Relaxed structures: SnPtS2Te2

In SnPtS2Te2, a fraction x of the Te atoms was replaced by Se. Every composition used one cell of 12 atoms with 4 of these sites, and the atoms and the lattice relaxed.

Sn2Pt2S4Te3Se (Cm), relaxed in rVV10:
{"group": "Cm", "cell": {"a": 11.634, "b": 7.863, "c": 8.518, "beta": 128.4}, "sites": [["Pt", "4b", 0.2496, 0.2524, 0.0012], ["S", "4b", 0.0086, 0.25, 0.2925], ["S", "4b", 0.49, 0.2486, 0.7084], ["Se", "2a", 0.2039, 0.5, 0.1626], ["Sn", "2a", 0.494, 0.5, 0.4931], ["Sn", "2a", 0.4991, 0, 0.4995], ["Te", "2a", 0.1889, 0, 0.1642], ["Te", "2a", 0.308, 0, 0.8427], ["Te", "2a", 0.3097, 0.5, 0.8338]]}

SnPtS2TeSe (C2/m), relaxed in rVV10:
{"group": "C2/m", "cell": {"a": 11.458, "b": 7.778, "c": 8.547, "beta": 129.13}, "sites": [["Pt", "4g", 0, 0.2548, 0], ["S", "8j", 0.2344, 0.2487, 0.7019], ["Se", "4i", 0.0495, 0.5, 0.8388], ["Sn", "4i", 0.2448, 0.5, 0.4941], ["Te", "4i", 0.0632, 0, 0.8466]]}

Sn2Pt2S4TeSe3 (Cm), relaxed in rVV10:
{"group": "Cm", "cell": {"a": 11.378, "b": 7.681, "c": 8.538, "beta": 129.64}, "sites": [["Pt", "4b", 0.2495, 0.2476, 0.001], ["S", "4b", 0.0189, 0.2511, 0.3014], ["S", "4b", 0.4796, 0.2501, 0.6989], ["Se", "2a", 0.1973, 0, 0.1611], ["Se", "2a", 0.1994, 0.5, 0.1512], ["Se", "2a", 0.2991, 0, 0.8473], ["Sn", "2a", 0.4939, 0, 0.4933], ["Sn", "2a", 0.4991, 0.5, 0.4989], ["Te", "2a", 0.3152, 0.5, 0.8455]]}

SnPtS2Se2 (P2/m), relaxed in rVV10:
{"group": "P2/m", "cell": {"a": 5.583, "b": 3.801, "c": 6.523, "beta": 90.99}, "sites": [["Pt", "1a", 0, 0, 0], ["S", "2m", 0.2457, 0, 0.694], ["Se", "2n", 0.2593, 0.5, 0.151], ["Sn", "1f", 0, 0.5, 0.5]]}
